Relaxed structures: Ni2SiO4

In Ni2SiO4, one Ni atom in 8 was replaced by B, Nb or Hf. All runs used one cell of 28 atoms, in which the atoms and the lattice relaxed.

B substituting for Ni in Ni2SiO4 (Fd-3m), 1 in 8, spin-polarized, relaxed in r2SCAN:
28
Lattice="0.209 4.0819 -4.1023 0.0669 3.9901 4.0078 8.129 0.2706 -0.1405" pbc="T T T"
O 1.038 3.156 -3.116
O 3.077 5.094 -3.071
Ni 3.228 3.11 -3.029
Si 6.321 2.458 -2.28
Si 2.203 6.036 -2.105
O 7.268 3.365 -1.266
Ni 7.184 5.348 -1.187
O 5.508 1.545 -1.145
O 1.175 5.141 -1.136
O 3.144 6.954 -1.111
Ni 5.138 7.049 -1.138
O 0.84 0.983 -0.955
Ni 1.152 3.059 -1.036
O 3.191 3.069 -0.991
O 5.188 4.958 -0.895
Si 4.15 4.058 -0.098
B 5.792 1.816 0.148
O 6.95 1.267 0.739
O 5.164 2.889 0.806
O 7.297 5.405 0.832
O 5.312 7.205 0.825
Ni 7.279 3.424 0.942
O 1.109 3.01 1.038
O 3.281 4.93 0.993
Ni 1.213 5.075 0.957
O 7.121 3.313 2.918
Ni 3.132 4.89 3.046
Si 8.149 4.235 3.81

B substituting for Ni in Ni2SiO4 (Fd-3m), 1 in 8, spin-polarized, relaxed in PBEsol:
28
Lattice="0.1511 4.0606 -4.0938 0.0411 3.9808 4.0104 8.0536 0.1881 -0.11" pbc="T T T"
O 0.993 3.138 -3.092
O 3.025 5.072 -3.065
Ni 3.135 3.092 -3.022
Si 6.192 2.336 -2.252
Si 2.147 6.026 -2.089
O 7.13 3.236 -1.221
O 5.346 1.408 -1.1
O 1.133 5.127 -1.106
Ni 7.086 5.224 -1.149
Ni 5.095 6.931 -1.103
O 3.113 6.968 -1.103
Ni 1.089 3.045 -1.023
O 3.11 3.034 -0.991
O 0.862 0.964 -0.95
O 5.09 4.923 -0.909
Si 4.069 4.014 -0.07
B 5.723 1.756 0.176
O 6.857 1.152 0.762
O 5.083 2.838 0.829
O 5.165 7.101 0.849
O 7.17 5.297 0.869
O 1.101 3.005 1.039
Ni 7.197 3.311 0.966
O 3.208 4.908 1.015
Ni 1.152 5.056 0.969
O 7.026 3.198 2.942
Ni 3.029 4.937 3.062
Si 8.04 4.13 3.854

Nb substituting for Ni in Ni2SiO4 (Fd-3m), 1 in 8, spin-polarized, relaxed in r2SCAN:
{"group": "P2/m", "cell": {"a": 5.664, "b": 5.85, "c": 8.127, "beta": 90.0}, "sites": [["Nb", "1d", 0.5, 0, 0], ["Ni", "1a", 0, 0, 0], ["Ni", "1f", 0, 0.5, 0.5], ["Ni", "1h", 0.5, 0.5, 0.5], ["Ni", "4o", 0.2422, 0.2497, 0.749], ["O", "2m", 0.011, 0, 0.2559], ["O", "2m", 0.4814, 0, 0.2577], ["O", "2n", 0.0169, 0.5, 0.2465], ["O", "2n", 0.4991, 0.5, 0.2516], ["O", "4o", 0.2486, 0.2343, 0.4925], ["O", "4o", 0.2641, 0.2751, 0.0144], ["Si", "2m", 0.2428, 0, 0.3795], ["Si", "2n", 0.2596, 0.5, 0.1356]]}

Nb substituting for Ni in Ni2SiO4 (Fd-3m), 1 in 8, spin-polarized, relaxed in PBEsol:
{"group": "P2/m", "cell": {"a": 5.68, "b": 5.782, "c": 8.091, "beta": 91.33}, "sites": [["Nb", "1d", 0.5, 0, 0], ["Ni", "1a", 0, 0, 0], ["Ni", "1f", 0, 0.5, 0.5], ["Ni", "1h", 0.5, 0.5, 0.5], ["Ni", "4o", 0.2529, 0.2451, 0.7536], ["O", "2m", 0.0011, 0, 0.251], ["O", "2m", 0.4686, 0, 0.2539], ["O", "2n", 0.0128, 0.5, 0.2463], ["O", "2n", 0.4989, 0.5, 0.7481], ["O", "4o", 0.2474, 0.2363, 0.493], ["O", "4o", 0.261, 0.2697, 0.0168], ["Si", "2m", 0.2358, 0, 0.3788], ["Si", "2n", 0.2544, 0.5, 0.1398]]}

Hf substituting for Ni in Ni2SiO4 (Fd-3m), 1 in 8, spin-polarized, relaxed in r2SCAN:
{"group": "P2/m", "cell": {"a": 5.693, "b": 5.853, "c": 8.125, "beta": 90.45}, "sites": [["Hf", "1g", 0.5, 0, 0.5], ["Ni", "1b", 0, 0.5, 0], ["Ni", "1c", 0, 0, 0.5], ["Ni", "1e", 0.5, 0.5, 0], ["Ni", "4o", 0.239, 0.2508, 0.7519], ["O", "2m", 0.0153, 0, 0.2434], ["O", "2m", 0.4848, 0, 0.2422], ["O", "2n", 0.0181, 0.5, 0.2525], ["O", "2n", 0.498, 0.5, 0.2499], ["O", "4o", 0.2495, 0.2346, 0.0077], ["O", "4o", 0.2625, 0.2752, 0.4861], ["Si", "2m", 0.2451, 0, 0.1201], ["Si", "2n", 0.2592, 0.5, 0.365]]}

Hf substituting for Ni in Ni2SiO4 (Fd-3m), 1 in 8, spin-polarized, relaxed in PBEsol:
{"group": "P2/m", "cell": {"a": 5.715, "b": 5.776, "c": 8.104, "beta": 90.66}, "sites": [["Hf", "1d", 0.5, 0, 0], ["Ni", "1a", 0, 0, 0], ["Ni", "1f", 0, 0.5, 0.5], ["Ni", "1h", 0.5, 0.5, 0.5], ["Ni", "4o", 0.2467, 0.2485, 0.7486], ["O", "2m", 0.008, 0, 0.2533], ["O", "2m", 0.477, 0, 0.2585], ["O", "2n", 0.0124, 0.5, 0.2473], ["O", "2n", 0.4955, 0.5, 0.249], ["O", "4o", 0.2476, 0.2374, 0.4938], ["O", "4o", 0.2547, 0.2701, 0.0132], ["Si", "2m", 0.2407, 0, 0.3798], ["Si", "2n", 0.2517, 0.5, 0.1365]]}
